Cd3Hg3S2Se4 (P3m1)

The starting structure is that of CdSe (P6_3mc), with 1/2 of the Cd replaced by Hg and 1/3 of the Se replaced by S in one ordered arrangement.

r2SCAN: meta-GGA DFT (VASP), gave the structure
PBEsol: plane-wave DFT (VASP), relaxed for itself
PET-OMat-S: machine-learned potential, relaxed for itself

Computing times, on virtual CPUs of a shared Intel Xeon server
Method | k-points | One run
r2SCAN (VASP) | 6×6×1 | 4.1 min on 2 CPUs
PBEsol (VASP) | 6×6×1 | 1.8 min on 1 CPU
TPSS (VASP) | 6×6×1 | 15 min on 1 CPU
HSE06 (VASP) | 4×4×1 | 5.2 min on 8 CPUs
PET-OMat-S | n/a | under 1 s on 1 CPU
One run is the wall time to compute the 12-atom cell from scratch, at fixed geometry with those k-points, plus any analysis of its bands, orbitals and charges, which differs between methods.

The formation energy's elemental references include the S8 molecule.

data_Cd3Hg3S2Se4
_symmetry_space_group_name_H-M 'P3m1'
_symmetry_Int_Tables_number 156
_cell_length_a 4.303
_cell_length_b 4.303
_cell_length_c 21.058
_cell_angle_alpha 90
_cell_angle_beta 90
_cell_angle_gamma 120
loop_
_atom_site_label
_atom_site_fract_x
_atom_site_fract_y
_atom_site_fract_z
S1 0.3333 0.6667 0.1282
S2 0.3333 0.6667 0.4572
Se1 0.6667 0.3333 0.2927
Se2 0.6667 0.3333 0.6188
Se3 0.6667 0.3333 0.9637
Se4 0.3333 0.6667 0.7911
Cd1 0.3333 0.6667 0.3357
Cd2 0.6667 0.3333 0.4918
Cd3 0.3333 0.6667 0.0068
Hg1 0.6667 0.3333 0.165
Hg2 0.3333 0.6667 0.6641
Hg3 0.6667 0.3333 0.8366

At 0 K, PBEsol finds no imaginary vibration at the zone centre.

Method | Formation energy (eV/atom) | Bulk modulus (GPa) | Shear modulus (GPa)
r2SCAN | −0.487 | n/a | n/a
PBEsol | −0.376 | 54 | 15
PET-OMat-S | −0.396 | 45 | 15